Relaxed structures: InGaN2

A uniaxial stress strained InGaN2 along [110]. Positive strain is tensile. Indices refer to the conventional cell of the ordered crystal (P-4m2). The atoms and the rest of the lattice relaxed, so that the only stress is the imposed one.

InGaN2 (P-4m2), +1% uniaxial strain along [110], relaxed in PBEsol (ABINIT):
{"group": "C222", "cell": {"a": 4.704, "b": 4.77, "c": 4.769}, "sites": [["Ga", "2c", 0, 0.5, 0.5], ["In", "2a", 0, 0, 0], ["N", "4k", 0.25, 0.25, 0.7199]]}

InGaN2 (P-4m2), +2% uniaxial strain along [110], relaxed in PBEsol (ABINIT):
{"group": "C222", "cell": {"a": 4.687, "b": 4.818, "c": 4.752}, "sites": [["Ga", "2c", 0, 0.5, 0.5], ["In", "2a", 0, 0, 0], ["N", "4k", 0.25, 0.25, 0.7198]]}

InGaN2 (P-4m2), +3% uniaxial strain along [110], relaxed in PBEsol (ABINIT):
{"group": "C222", "cell": {"a": 4.669, "b": 4.865, "c": 4.736}, "sites": [["Ga", "2c", 0, 0.5, 0.5], ["In", "2a", 0, 0, 0], ["N", "4k", 0.25, 0.25, 0.7198]]}

InGaN2 (P-4m2), +3% uniaxial strain along [110], other dimensions held, relaxed in PBEsol (ABINIT):
{"group": "C222", "cell": {"a": 4.723, "b": 4.865, "c": 4.785}, "sites": [["Ga", "2c", 0, 0.5, 0.5], ["In", "2a", 0, 0, 0], ["N", "4k", 0.25, 0.25, 0.7202]]}
